Computed properties of CoNi3Pd2 (P3m1)

CoNi3Pd2 was built from CoNi3Cu2 (P3m1; itself made from Ni by substitution) by replacing Cu by Pd.

How was it computed?
Structure relaxed by r2SCAN in our DFT code. Relaxed separately: the hybrid HSE06 (our DFT code) and PBEsol (our DFT code).

Computing times, on virtual CPUs of a shared AMD EPYC server
Method | k-points | One run
r2SCAN (our DFT code) | 16×16×3 | 2.3 min on 1 CPU
PBEsol (our DFT code) | 16×16×3 | 96 s on 1 CPU
LAK (VASP) | 16×16×3 | not given
TASK (VASP) | 16×16×3 | not given
HSEsol (our DFT code) | 13×13×3 | 57 s on 12 CPUs
HSE06 (our DFT code) | 13×13×3 | 48 s on 12 CPUs
One run is the wall time to compute the 6-atom cell from scratch, at fixed geometry with those k-points, plus any analysis of its bands, orbitals and charges, which differs between methods.

r2SCAN tends to overstate a metal's moments. HSE06 tends to make a metal's bands too wide and its moments too large, so a GGA is often nearer to measurement. The density of states is a broadened average over interpolated bands, and can be 20% or more from the value at the Fermi level itself. Bulk CoNi3Pd2 was computed with parallel spins. At its relaxed geometry under PBEsol, one antiparallel start ends within 15 meV per magnetic atom, so the true order is left open.

What does the calculation predict?
Property | r2SCAN | HSE06 | PBEsol
Formation energy (eV/atom) | 0.072 | −0.103 | 0.081
Spin moment per atom (μB) | 0.78 | 0.87 | 0.71
Volume per atom (Å³) | 12.26 | 13.16 | 12.00
Bulk modulus (GPa) | n/a | n/a | 217
Density of states at E_F (states/eV per atom) | 1.00 | 0.34 | 1.39

It has no band gap in r2SCAN, and the states at the Fermi level are mainly Ni d and Pd d. It has none in HSEsol or HSE06 either.

What is known of its stability?
At 0 K, r2SCAN finds no imaginary vibration at the zone centre. In r2SCAN it is unstable against its elements.

Where are the atoms?
data_CoNi3Pd2
_symmetry_space_group_name_H-M 'P3m1'
_symmetry_Int_Tables_number 156
_cell_length_a 2.602
_cell_length_b 2.602
_cell_length_c 12.546
_cell_angle_alpha 90
_cell_angle_beta 90
_cell_angle_gamma 120
loop_
_atom_site_label
_atom_site_fract_x
_atom_site_fract_y
_atom_site_fract_z
Co1 0.3333 0.6667 0.6711
Ni1 0 0 0.9837
Ni2 0.6667 0.3333 0.828
Ni3 0 0 0.5182
Pd1 0.6667 0.3333 0.3459
Pd2 0.3333 0.6667 0.1531